Relaxed structures: Pb3S2Te

The S and Te atoms of Pb3S2Te were arranged in different patterns on the sites that they share. All patterns used one cell of 12 atoms with 6 of these sites, and the atoms and the lattice relaxed.

Pb3S2Te (C2/c), relaxed in HSE06 (VASP):
{"group": "C2/c", "cell": {"a": 7.488, "b": 13.222, "c": 7.537, "beta": 109.78}, "sites": [["Pb", "4d", 0.25, 0.25, 0.5], ["Pb", "8f", 0.2295, 0.0933, 0.0088], ["S", "4e", 0, 0.0899, 0.25], ["S", "4e", 0, 0.2611, 0.75], ["Te", "4e", 0, 0.4246, 0.25]]}

Pb3S2Te (C2/c), relaxed in PBEsol (VASP):
{"group": "C2/c", "cell": {"a": 7.42, "b": 13.01, "c": 7.451, "beta": 109.72}, "sites": [["Pb", "4d", 0.25, 0.25, 0.5], ["Pb", "8f", 0.2249, 0.0929, 0.0006], ["S", "4e", 0, 0.0871, 0.25], ["S", "4e", 0, 0.2605, 0.75], ["Te", "4e", 0, 0.4255, 0.25]]}

Pb3S2Te (C2/c), relaxed in optPBE-vdW (VASP):
{"group": "C2/c", "cell": {"a": 7.596, "b": 13.308, "c": 7.62, "beta": 109.64}, "sites": [["Pb", "4d", 0.25, 0.25, 0.5], ["Pb", "8f", 0.2269, 0.0929, 0.0037], ["S", "4e", 0, 0.0873, 0.25], ["S", "4e", 0, 0.2592, 0.75], ["Te", "4e", 0, 0.4245, 0.25]]}

Pb3S2Te (C2/m), Immm order, relaxed in HSE06 (VASP):
{"group": "C2/m", "cell": {"a": 7.571, "b": 13.05, "c": 4.329, "beta": 124.86}, "sites": [["Pb", "2b", 0, 0.5, 0], ["Pb", "4g", 0, 0.1826, 0], ["S", "4h", 0, 0.3367, 0.5], ["Te", "2c", 0, 0, 0.5]]}

Pb3S2Te (C2/m), Immm order, relaxed in PBEsol (VASP):
{"group": "C2/m", "cell": {"a": 7.489, "b": 12.901, "c": 4.287, "beta": 124.91}, "sites": [["Pb", "2a", 0, 0, 0], ["Pb", "4g", 0, 0.317, 0], ["S", "4h", 0, 0.1623, 0.5], ["Te", "2d", 0, 0.5, 0.5]]}

Pb3S2Te (C2/m), Immm order, relaxed in r2SCAN (VASP):
{"group": "C2/m", "cell": {"a": 7.588, "b": 13.064, "c": 4.343, "beta": 124.91}, "sites": [["Pb", "2a", 0, 0, 0], ["Pb", "4g", 0, 0.3172, 0], ["S", "4h", 0, 0.163, 0.5], ["Te", "2d", 0, 0.5, 0.5]]}

Pb3S2Te (C2/m), Immm order, relaxed in optPBE-vdW (VASP):
{"group": "C2/m", "cell": {"a": 7.659, "b": 13.202, "c": 4.382, "beta": 124.9}, "sites": [["Pb", "2a", 0, 0, 0], ["Pb", "4g", 0, 0.3173, 0], ["S", "4h", 0, 0.163, 0.5], ["Te", "2d", 0, 0.5, 0.5]]}

Pb3S2Te (C2/m), C2/m order, relaxed in PBEsol (VASP):
{"group": "C2/m", "cell": {"a": 7.447, "b": 12.945, "c": 7.447, "beta": 109.71}, "sites": [["Pb", "4i", 0.2254, 0, 0.2391], ["Pb", "8j", 0.2494, 0.1589, 0.7703], ["S", "2b", 0, 0.5, 0], ["S", "2c", 0, 0, 0.5], ["S", "4g", 0, 0.1762, 0], ["Te", "4h", 0, 0.3351, 0.5]]}

Pb3S2Te (C2/m), C2/m order, relaxed in r2SCAN (VASP):
{"group": "C2/m", "cell": {"a": 7.545, "b": 13.119, "c": 7.547, "beta": 109.71}, "sites": [["Pb", "4i", 0.2256, 0, 0.2448], ["Pb", "8j", 0.2489, 0.3408, 0.2278], ["S", "2b", 0, 0.5, 0], ["S", "2c", 0, 0, 0.5], ["S", "4g", 0, 0.1765, 0], ["Te", "4h", 0, 0.335, 0.5]]}

Pb3S2Te (C2/m), C2/m order, relaxed in optPBE-vdW (VASP):
{"group": "C2/m", "cell": {"a": 7.621, "b": 13.231, "c": 7.621, "beta": 109.65}, "sites": [["Pb", "4i", 0.2265, 0, 0.7419], ["Pb", "8j", 0.2499, 0.3409, 0.7294], ["S", "2a", 0, 0, 0], ["S", "2d", 0, 0.5, 0.5], ["S", "4h", 0, 0.1749, 0.5], ["Te", "4g", 0, 0.3346, 0]]}
